Relaxed structures: HfTiSi4

The amount of Al in HfTiSi4 was varied, by putting it in place of one Si atom (next to 3 Hf, 4 Si and 1 Ti) in cells of 36, 24 and 12 atoms. In each cell the atoms and the lattice relaxed.

Al substituting for Si (next to 3 Hf, 4 Si and 1 Ti) in HfTiSi4 (C2/m), 4.17% Al, relaxed in PBE:
36
Lattice="0.0066 3.6318 -7.2537 7.0493 5.4463 -0.007 7.0491 -5.4461 -0.0055" pbc="T T T"
Si 6.219 0 -6.313
Si 3.566 1.823 -6.317
Hf 8.513 1.811 -6.349
Hf 1.461 3.631 -6.339
Si 6.277 3.64 -6.296
Si 10.616 3.627 -6.324
Si 3.56 5.444 -6.322
Hf 8.491 5.454 -6.295
Si 6.274 7.256 -6.296
Ti 5.578 -1.812 -4.525
Si 3.569 0.002 -4.504
Si 7.854 -0.006 -4.506
Si 0.795 1.827 -4.452
Ti 5.577 1.819 -4.523
Si 10.615 1.818 -4.527
Si 3.561 3.628 -4.517
Si 7.881 3.628 -4.484
Ti 5.578 5.441 -4.531
Si 6.251 0.011 -2.778
Si 10.545 -0.016 -2.764
Ti 8.506 1.81 -2.787
Si 13.214 1.817 -2.769
Si 6.249 3.619 -2.78
Si 10.547 3.647 -2.761
Ti 8.534 -1.812 -2.741
Si 3.491 1.819 -2.744
Ti 8.536 5.451 -2.74
Si 7.822 -3.631 -0.975
Si 7.88 0.029 -0.967
Si 7.879 3.603 -0.97
Hf 5.618 -1.775 -0.918
Si 10.544 -1.814 -0.946
Si 3.495 0.001 -0.934
Hf 12.667 -0.04 -0.928
Hf 5.592 1.816 -0.918
Al 10.535 1.815 -0.949

Al substituting for Si (next to 3 Hf, 4 Si and 1 Ti) in HfTiSi4 (C2/m), 6.25% Al, relaxed in PBE:
24
Lattice="0.0004 7.2752 -0.0001 -0.0068 -0.0001 7.2645 7.03 -1.8184 -0.0065" pbc="T T T"
Si 6.202 0.002 0.934
Si 3.552 1.82 0.937
Hf 1.45 3.63 0.913
Si 3.55 5.456 0.939
Hf 1.422 0.009 0.965
Si 6.251 3.635 0.967
Si 3.55 0.001 2.749
Ti 5.561 1.822 2.734
Si 3.549 3.635 2.739
Ti 5.564 5.453 2.732
Si 0.766 1.839 2.782
Si 0.833 5.437 2.779
Ti 1.435 0.006 4.478
Si 6.163 0 4.507
Si 3.481 1.834 4.505
Ti 1.469 3.633 4.527
Si 6.228 3.638 4.474
Si 3.48 5.442 4.503
Al 3.463 0 6.319
Si 0.813 1.793 6.296
Hf 5.599 1.856 6.343
Si 3.48 3.635 6.326
Hf 5.601 5.42 6.344
Si 0.822 5.484 6.303

Al substituting for Si (next to 3 Hf, 4 Si and 1 Ti) in HfTiSi4 (C2/m), 12.5% Al, relaxed in PBE:
12
Lattice="0 3.6486 0 0.0091 0 -7.2879 -7.0259 -1.8243 0.0088" pbc="T T T"
Si -3.463 0 -6.332
Hf -5.6 1.824 -6.313
Si -0.805 1.824 -6.335
Si -6.24 0 -4.489
Ti -1.449 0 -4.538
Si -3.474 1.824 -4.528
Si -3.531 0 -2.775
Ti -5.587 1.824 -2.788
Si -0.835 1.824 -2.763
Si -6.171 0 -0.96
Hf -1.391 0 -0.915
Al -3.556 1.824 -0.938
